Relaxed structures: MgScIrSn

In MgScIrSn, every Sn atom was replaced by Si, Ge or Pb. Each began in the structure of MgScIrSn, and the atoms and the lattice relaxed within its symmetry.

MgScIrSn (F-43m), relaxed in WC (GPAW):
{"group": "F-43m", "cell": {"a": 6.537}, "sites": [["Ir", "4d", 0.25, 0.25, 0.75], ["Mg", "4c", 0.25, 0.25, 0.25], ["Sc", "4a", 0, 0, 0], ["Sn", "4b", 0, 0, 0.5]]}

MgScIrSi (F-43m), relaxed in WC (GPAW):
{"group": "F-43m", "cell": {"a": 6.246}, "sites": [["Ir", "4d", 0.25, 0.25, 0.75], ["Mg", "4c", 0.25, 0.25, 0.25], ["Sc", "4a", 0, 0, 0], ["Si", "4b", 0, 0, 0.5]]}

MgScIrGe (F-43m), relaxed in WC (GPAW):
{"group": "F-43m", "cell": {"a": 6.326}, "sites": [["Ge", "4b", 0, 0, 0.5], ["Ir", "4d", 0.25, 0.25, 0.75], ["Mg", "4c", 0.25, 0.25, 0.25], ["Sc", "4a", 0, 0, 0]]}

MgScIrPb (F-43m), unstable to distortion according to a learned potential, relaxed in WC (GPAW):
{"group": "F-43m", "cell": {"a": 6.641}, "sites": [["Ir", "4d", 0.25, 0.25, 0.75], ["Mg", "4c", 0.25, 0.25, 0.25], ["Pb", "4b", 0, 0, 0.5], ["Sc", "4a", 0, 0, 0]]}

MgScIrPb (F-43m), held on the lattice of MgScIrSn, relaxed in WC (GPAW):
{"group": "F-43m", "cell": {"a": 6.537}, "sites": [["Ir", "4d", 0.25, 0.25, 0.75], ["Mg", "4c", 0.25, 0.25, 0.25], ["Pb", "4b", 0, 0, 0.5], ["Sc", "4a", 0, 0, 0]]}
